Relaxed structures: WMo2S2Te4

A uniaxial stress strained WMo2S2Te4 along [11-20]. Positive strain is tensile. Indices refer to the conventional cell of the ordered crystal (P3m1). The atoms and the rest of the lattice relaxed, so that the only stress is the imposed one.

WMo2S2Te4 (P3m1), unstable to distortion according to a learned potential, relaxed in r2SCAN+D3(BJ) (VASP):
{"group": "P3m1", "cell": {"a": 3.392, "c": 21.039}, "sites": [["Mo", "1a", 0, 0, 0.3441], ["Mo", "1b", "1/3", "2/3", 0.686], ["S", "1b", "1/3", "2/3", 0.0714], ["S", "1b", "1/3", "2/3", 0.9295], ["Te", "1a", 0, 0, 0.598], ["Te", "1a", 0, 0, 0.7739], ["Te", "1b", "1/3", "2/3", 0.2561], ["Te", "1b", "1/3", "2/3", 0.4321], ["W", "1a", 0, 0, 0.0005]]}

WMo2S2Te4 (P3m1), unstable to distortion according to a learned potential, relaxed in rev-vdW-DF2 (VASP):
{"group": "P3m1", "cell": {"a": 3.395, "c": 21.017}, "sites": [["Mo", "1a", 0, 0, 0.3446], ["Mo", "1b", "1/3", "2/3", 0.686], ["S", "1b", "1/3", "2/3", 0.0716], ["S", "1b", "1/3", "2/3", 0.9282], ["Te", "1a", 0, 0, 0.597], ["Te", "1a", 0, 0, 0.7749], ["Te", "1b", "1/3", "2/3", 0.2557], ["Te", "1b", "1/3", "2/3", 0.4336], ["W", "1a", 0, 0, 0]]}

WMo2S2Te4 (P3m1), unstable to distortion according to a learned potential, relaxed in vdW-DF2 (VASP):
{"group": "P3m1", "cell": {"a": 3.551, "c": 21.926}, "sites": [["Mo", "1a", 0, 0, 0.3399], ["Mo", "1b", "1/3", "2/3", 0.6877], ["S", "1b", "1/3", "2/3", 0.0721], ["S", "1b", "1/3", "2/3", 0.9339], ["Te", "1a", 0, 0, 0.6016], ["Te", "1a", 0, 0, 0.7738], ["Te", "1b", "1/3", "2/3", 0.2538], ["Te", "1b", "1/3", "2/3", 0.426], ["W", "1a", 0, 0, 0.003]]}

WMo2S2Te4 (P3m1), -1% uniaxial strain along [11-20], relaxed in r2SCAN+D3(BJ) (VASP):
{"group": "Cm", "cell": {"a": 5.889, "b": 3.358, "c": 21.07, "beta": 90.02}, "sites": [["Mo", "2a", 0.1666, 0.5, 0.314], ["Mo", "2a", 0.4998, 0.5, 0.656], ["S", "2a", 0.1671, 0.5, 0.9284], ["S", "2a", 0.1672, 0.5, 0.0705], ["Te", "2a", 0.1673, 0.5, 0.5678], ["Te", "2a", 0.1675, 0.5, 0.7441], ["Te", "2a", 0.4989, 0.5, 0.2259], ["Te", "2a", 0.499, 0.5, 0.4021], ["W", "2a", 0, 0, 0.9994]]}

WMo2S2Te4 (P3m1), -1% uniaxial strain along [11-20], relaxed in rev-vdW-DF2 (VASP):
{"group": "Cm", "cell": {"a": 5.897, "b": 3.362, "c": 21.048, "beta": 90.01}, "sites": [["Mo", "2a", 0.1667, 0.5, 0.314], ["Mo", "2a", 0.4997, 0.5, 0.6555], ["S", "2a", 0.1672, 0.5, 0.9283], ["S", "2a", 0.1673, 0.5, 0.0717], ["Te", "2a", 0.1673, 0.5, 0.5663], ["Te", "2a", 0.1675, 0.5, 0.7445], ["Te", "2a", 0.4989, 0.5, 0.2249], ["Te", "2a", 0.499, 0.5, 0.4031], ["W", "2a", 0.4999, 0.5, 0.9999]]}

WMo2S2Te4 (P3m1), -1% uniaxial strain along [11-20], relaxed in vdW-DF2 (VASP):
{"group": "Cm", "cell": {"a": 6.167, "b": 3.515, "c": 21.963, "beta": 90.04}, "sites": [["Mo", "2a", 0.168, 0.5, 0.6877], ["Mo", "2a", 0.4984, 0.5, 0.3398], ["S", "2a", 0.1669, 0.5, 0.9339], ["S", "2a", 0.1672, 0.5, 0.0722], ["Te", "2a", 0.0002, 0, 0.6015], ["Te", "2a", 0.0006, 0, 0.7739], ["Te", "2a", 0.1658, 0.5, 0.2536], ["Te", "2a", 0.1662, 0.5, 0.426], ["W", "2a", 0, 0, 0.0031]]}

WMo2S2Te4 (P3m1), +1% uniaxial strain along [11-20], relaxed in r2SCAN+D3(BJ) (VASP):
{"group": "Cm", "cell": {"a": 5.863, "b": 3.426, "c": 21.007, "beta": 90.06}, "sites": [["Mo", "2a", 0.0006, 0, 0.6557], ["Mo", "2a", 0.3326, 0, 0.3141], ["S", "2a", 0.3334, 0, 0.9287], ["S", "2a", 0.334, 0, 0.0706], ["Te", "2a", 0.3345, 0, 0.5678], ["Te", "2a", 0.3352, 0, 0.7436], ["Te", "2a", 0.4979, 0.5, 0.2263], ["Te", "2a", 0.4986, 0.5, 0.402], ["W", "2a", 0.4999, 0.5, 0.9996]]}

WMo2S2Te4 (P3m1), +1% uniaxial strain along [11-20], relaxed in rev-vdW-DF2 (VASP):
{"group": "Cm", "cell": {"a": 5.868, "b": 3.429, "c": 20.985, "beta": 90.02}, "sites": [["Mo", "2a", 0.3331, 0, 0.3141], ["Mo", "2a", 0.4998, 0.5, 0.6553], ["S", "2a", 0.3338, 0, 0.9286], ["S", "2a", 0.334, 0, 0.0717], ["Te", "2a", 0.3341, 0, 0.5663], ["Te", "2a", 0.3343, 0, 0.7441], ["Te", "2a", 0.4987, 0.5, 0.2253], ["Te", "2a", 0.4988, 0.5, 0.403], ["W", "2a", 0, 0, 0.0001]]}

WMo2S2Te4 (P3m1), +1% uniaxial strain along [11-20], relaxed in vdW-DF2 (VASP):
{"group": "Cm", "cell": {"a": 6.133, "b": 3.586, "c": 21.89, "beta": 90.02}, "sites": [["Mo", "2a", 0.0001, 0, 0.66], ["Mo", "2a", 0.3319, 0, 0.3123], ["S", "2a", 0.3347, 0, 0.928], ["S", "2a", 0.3349, 0, 0.0662], ["Te", "2a", 0.3342, 0, 0.574], ["Te", "2a", 0.3344, 0, 0.7461], ["Te", "2a", 0.4975, 0.5, 0.2263], ["Te", "2a", 0.4977, 0.5, 0.3984], ["W", "2a", 0.0012, 0, 0.9971]]}

WMo2S2Te4 (P3m1), +2% uniaxial strain along [11-20], relaxed in r2SCAN+D3(BJ) (VASP):
{"group": "Cm", "cell": {"a": 5.849, "b": 3.46, "c": 20.973, "beta": 90.03}, "sites": [["Mo", "2a", 0.3329, 0, 0.3141], ["Mo", "2a", 0.4994, 0.5, 0.6557], ["S", "2a", 0.3345, 0, 0.9288], ["S", "2a", 0.3348, 0, 0.0706], ["Te", "2a", 0.3345, 0, 0.5679], ["Te", "2a", 0.3349, 0, 0.7434], ["Te", "2a", 0.4974, 0.5, 0.2264], ["Te", "2a", 0.4978, 0.5, 0.4019], ["W", "2a", 0.0004, 0, 0.9996]]}

WMo2S2Te4 (P3m1), +2% uniaxial strain along [11-20], relaxed in rev-vdW-DF2 (VASP):
{"group": "Cm", "cell": {"a": 5.854, "b": 3.463, "c": 20.946, "beta": 90.03}, "sites": [["Mo", "2a", 0.3331, 0, 0.3141], ["Mo", "2a", 0.4993, 0.5, 0.6552], ["S", "2a", 0.3345, 0, 0.9287], ["S", "2a", 0.3347, 0, 0.0717], ["Te", "2a", 0.3347, 0, 0.5664], ["Te", "2a", 0.3349, 0, 0.7439], ["Te", "2a", 0.4975, 0.5, 0.2254], ["Te", "2a", 0.4978, 0.5, 0.4029], ["W", "2a", 0.0001, 0, 0.0001]]}

WMo2S2Te4 (P3m1), +2% uniaxial strain along [11-20], relaxed in vdW-DF2 (VASP):
{"group": "Cm", "cell": {"a": 6.117, "b": 3.622, "c": 21.853, "beta": 90.02}, "sites": [["Mo", "2a", 0.3341, 0, 0.3124], ["Mo", "2a", 0.4987, 0.5, 0.6599], ["S", "2a", 0.334, 0, 0.9281], ["S", "2a", 0.3342, 0, 0.0662], ["Te", "2a", 0.3338, 0, 0.5739], ["Te", "2a", 0.334, 0, 0.7459], ["Te", "2a", 0.4988, 0.5, 0.2265], ["Te", "2a", 0.499, 0.5, 0.3983], ["W", "2a", 0.0001, 0, 0.9971]]}

WMo2S2Te4 (P3m1), +2% uniaxial strain along [11-20], other dimensions held, relaxed in r2SCAN+D3(BJ) (VASP):
{"group": "Cm", "cell": {"a": 5.876, "b": 3.46, "c": 21.038, "beta": 90.0}, "sites": [["Mo", "2a", 0.0006, 0, 0.3447], ["Mo", "2a", 0.3334, 0, 0.6859], ["S", "2a", 0.3329, 0, 0.0706], ["S", "2a", 0.3329, 0, 0.9294], ["Te", "2a", 0.3355, 0, 0.4321], ["Te", "2a", 0.3355, 0, 0.2573], ["Te", "2a", 0.4985, 0.5, 0.7732], ["Te", "2a", 0.4985, 0.5, 0.5985], ["W", "2a", 0.4988, 0.5, 0]]}

WMo2S2Te4 (P3m1), +2% uniaxial strain along [11-20], other dimensions held, relaxed in rev-vdW-DF2 (VASP):
{"group": "Cm", "cell": {"a": 5.881, "b": 3.463, "c": 21.017, "beta": 90.0}, "sites": [["Mo", "2a", 0.3335, 0, 0.6858], ["Mo", "2a", 0.4991, 0.5, 0.345], ["S", "2a", 0.3344, 0, 0.9284], ["S", "2a", 0.3344, 0, 0.0708], ["Te", "2a", 0.3341, 0, 0.2567], ["Te", "2a", 0.3341, 0, 0.4335], ["Te", "2a", 0.4985, 0.5, 0.5975], ["Te", "2a", 0.4985, 0.5, 0.7742], ["W", "2a", 0.0002, 0, 0.9997]]}

WMo2S2Te4 (P3m1), +2% uniaxial strain along [11-20], other dimensions held, relaxed in vdW-DF2 (VASP):
{"group": "Cm", "cell": {"a": 6.15, "b": 3.622, "c": 21.921, "beta": 90.0}, "sites": [["Mo", "2a", 0.0043, 0, 0.34], ["Mo", "2a", 0.3325, 0, 0.6877], ["S", "2a", 0.3299, 0, 0.0716], ["S", "2a", 0.33, 0, 0.9341], ["Te", "2a", 0.3391, 0, 0.4256], ["Te", "2a", 0.3392, 0, 0.2544], ["Te", "2a", 0.4977, 0.5, 0.7732], ["Te", "2a", 0.4978, 0.5, 0.6021], ["W", "2a", 0.4962, 0.5, 0.0029]]}
